Relaxed structures: TaNb2CN2

Films of TaNb2CN2 were cut with (001) or (010) faces. Each has the bulk's composition, and bare surfaces. Indices refer to the conventional cell of the ordered crystal (Immm). The in-plane lattice was held at the bulk's, and all atoms relaxed.

TaNb2CN2 (Immm), relaxed in PBE (CP2K):
{"group": "Immm", "cell": {"a": 3.15, "b": 4.444, "c": 9.434}, "sites": [["C", "2c", 0, 0, 0.5], ["N", "4i", 0, 0, 0.1617], ["Nb", "4j", 0, 0.5, 0.1611], ["Ta", "2b", 0, 0.5, 0.5]]}

The (001) surface of TaNb2CN2 (Immm), 14.0 Å film, relaxed in LDA (VASP):
18
Lattice="4.3787 0 0 0 3.1034 0 0 0 25.3751" pbc="T T F"
N 2.189 1.552 6.53
Nb 0 1.552 6.666
Ta 2.189 0 7.937
C 0 0 8.025
Nb 0 1.552 9.58
N 2.189 1.552 9.553
N 0 0 11.143
Nb 2.189 0 11.183
Ta 0 1.552 12.688
C 2.189 1.552 12.688
N 0 0 14.232
Nb 2.189 0 14.192
Nb 0 1.552 15.795
N 2.189 1.552 15.822
C 0 0 17.35
Ta 2.189 0 17.438
Nb 0 1.552 18.709
N 2.189 1.552 18.845

The (001) surface of TaNb2CN2 (Immm), 14.0 Å film, relaxed in PBE (CP2K):
18
Lattice="4.4436 0 0 0 3.1508 0 0 0 25.3751" pbc="T T F"
N 2.222 1.575 6.472
Nb 0 1.575 6.592
Ta 2.222 0 7.851
C 0 0 7.96
Nb 0 1.575 9.534
N 2.222 1.575 9.483
N 0 0 11.147
Nb 2.222 0 11.179
Ta 0 1.575 12.688
C 2.222 1.575 12.688
N 0 0 14.228
Nb 2.222 0 14.196
Nb 0 1.575 15.841
N 2.222 1.575 15.892
C 0 0 17.415
Ta 2.222 0 17.524
Nb 0 1.575 18.783
N 2.222 1.575 18.903

The (010) surface of TaNb2CN2 (Immm), 8.8 Å film, relaxed in PBE (CP2K):
24
Lattice="9.4329 0 0 0 3.1508 0 0 0 19.5674" pbc="T T F"
N 3.25 1.575 6.24
N 6.183 1.575 6.24
C 0 1.575 6.426
Ta 4.716 0 6.534
Nb 1.562 0 6.609
Nb 7.871 0 6.609
C 4.716 0 8.613
Nb 3.129 1.575 8.553
Nb 6.304 1.575 8.553
N 1.492 0 8.739
N 7.941 0 8.739
Ta 0 1.575 8.717
N 3.224 1.575 10.828
N 6.209 1.575 10.828
Ta 4.716 0 10.85
Nb 1.587 0 11.015
Nb 7.846 0 11.015
C 0 1.575 10.954
Ta 0 1.575 13.034
Nb 3.155 1.575 12.958
Nb 6.278 1.575 12.958
C 4.716 0 13.141
N 1.467 0 13.327
N 7.966 0 13.327
